Relaxed structures: BiSbSeTe2

Biaxial strain was applied to BiSbSeTe2 in the (100) plane. Positive strain is tensile. Indices refer to the conventional cell of the ordered crystal (C2/m). On the hexagonal axes of the simpler crystal in which Sb and Bi aren't told apart, (100) is of the type {0001}. The atoms and the rest of the lattice relaxed, so that the only stress is the imposed one.

BiSbSeTe2 (C2/m), relaxed in PBE+D3(BJ) (Quantum ESPRESSO):
{"group": "C2/m", "cell": {"a": 19.762, "b": 4.241, "c": 7.355, "beta": 97.11}, "sites": [["Bi", "4i", 0.1599, 0, 0.0527], ["Sb", "4i", 0.1564, 0.5, 0.5537], ["Se", "4i", 0.249, 0, 0.7445], ["Te", "4i", 0.0676, 0.5, 0.8506], ["Te", "4i", 0.0692, 0, 0.3619]]}

BiSbSeTe2 (C2/m), -3% biaxial strain in the (100) plane, relaxed in PBE+D3(BJ) (Quantum ESPRESSO):
{"group": "C2/m", "cell": {"a": 20.411, "b": 4.114, "c": 7.135, "beta": 96.69}, "sites": [["Bi", "4i", 0.1609, 0, 0.0538], ["Sb", "4i", 0.1559, 0.5, 0.5532], ["Se", "4i", 0.2484, 0, 0.7418], ["Te", "4i", 0.0685, 0.5, 0.8528], ["Te", "4i", 0.069, 0, 0.3601]]}

BiSbSeTe2 (C2/m), -1.5% biaxial strain in the (100) plane, relaxed in PBE+D3(BJ) (Quantum ESPRESSO):
{"group": "C2/m", "cell": {"a": 20.085, "b": 4.178, "c": 7.245, "beta": 96.89}, "sites": [["Bi", "4i", 0.1603, 0, 0.0531], ["Sb", "4i", 0.1564, 0.5, 0.5535], ["Se", "4i", 0.2488, 0, 0.7433], ["Te", "4i", 0.068, 0.5, 0.8515], ["Te", "4i", 0.0692, 0, 0.3613]]}

BiSbSeTe2 (C2/m), +1.5% biaxial strain in the (100) plane, relaxed in PBE+D3(BJ) (Quantum ESPRESSO):
{"group": "C2/m", "cell": {"a": 19.446, "b": 4.305, "c": 7.466, "beta": 97.34}, "sites": [["Bi", "4i", 0.1597, 0, 0.0524], ["Sb", "4i", 0.1565, 0.5, 0.5539], ["Se", "4i", 0.2492, 0, 0.7461], ["Te", "4i", 0.0674, 0.5, 0.8496], ["Te", "4i", 0.0693, 0, 0.3626]]}

BiSbSeTe2 (C2/m), +3% biaxial strain in the (100) plane, relaxed in PBE+D3(BJ) (Quantum ESPRESSO):
{"group": "C2/m", "cell": {"a": 19.132, "b": 4.369, "c": 7.576, "beta": 97.6}, "sites": [["Bi", "4i", 0.1596, 0, 0.0518], ["Sb", "4i", 0.1564, 0.5, 0.5544], ["Se", "4i", 0.2494, 0, 0.7488], ["Te", "4i", 0.0671, 0.5, 0.8483], ["Te", "4i", 0.0694, 0, 0.3635]]}

BiSbSeTe2 (C2/m), +3% biaxial strain in the (100) plane, other dimensions held, relaxed in PBE+D3(BJ) (Quantum ESPRESSO):
{"group": "C2/m", "cell": {"a": 19.771, "b": 4.369, "c": 7.576, "beta": 97.32}, "sites": [["Bi", "4i", 0.1613, 0, 0.0526], ["Sb", "4i", 0.1575, 0.5, 0.5554], ["Se", "4i", 0.2493, 0, 0.7496], ["Te", "4i", 0.071, 0.5, 0.8496], ["Te", "4i", 0.0728, 0, 0.3654]]}
